Computed properties of Al2InGaO6 (P-6m2)

Al2InGaO6 was built from Sc2InGaO6 (P-6m2; itself made from ScGaO3 by substitution) by replacing Sc by Al.

How was it computed?
The geometry is from PBEsol (VASP, 520 eV cutoff) under symmetry constraints. Single-point runs followed with r2SCAN (VASP). Values from the machine-learned potential SevenNet-0 follow a separate relaxation.

Computing times, on virtual CPUs of a shared server
Method | k-points | One run
PBEsol (VASP) | 9×9×2 | 87 s on 1 CPU
r2SCAN (VASP) | 9×9×2 | 4.4 min on 1 CPU
SevenNet-0 | n/a | under 1 s on 1 CPU
One run is the wall time to compute the 10-atom cell from scratch, at fixed geometry with those k-points, plus any analysis of its bands, orbitals and charges, which differs between methods.

A machine-learned potential finds that this structure, once disturbed, distorts and gains at least 221 meV per atom.

Where are the atoms?
The crystal is hexagonal (P-6m2). Its primitive cell in JSON:
{"lattice_angstrom": [[3.2512, 0.0, 0.0], [-1.6256, 2.8156, 0.0], [0.0, 0.0, 11.9003]], "species": ["O", "O", "O", "O", "O", "O", "Al", "Al", "Ga", "In"], "fractional": [[0.6667, 0.3333, 0.3129], [0.0, 0.0, 0.5], [0.6667, 0.3333, 0.6871], [0.0, 0.0, 0.0], [0.3333, 0.6667, 0.8337], [0.3333, 0.6667, 0.1663], [0.0, 0.0, 0.2386], [0.0, 0.0, 0.7614], [0.3333, 0.6667, 0.0], [0.6667, 0.3333, 0.5]]}

What does the calculation predict?
Property | PBEsol | SevenNet-0 | r2SCAN
Band gap (eV) | 1.96 | n/a | 2.58
Formation energy (eV/atom) | −2.115 | −2.047 | n/a
Volume per atom (Å³) | 10.89 | 11.18 | n/a
Harmonic-mean electron mass (m_e) | 0.264 | n/a | n/a

In PBEsol the gap is indirect; the valence edge is mainly O p; the conduction edge is mainly O s and In s.

What is known of its stability?
At 0 K, SevenNet-0 finds it unstable against strain.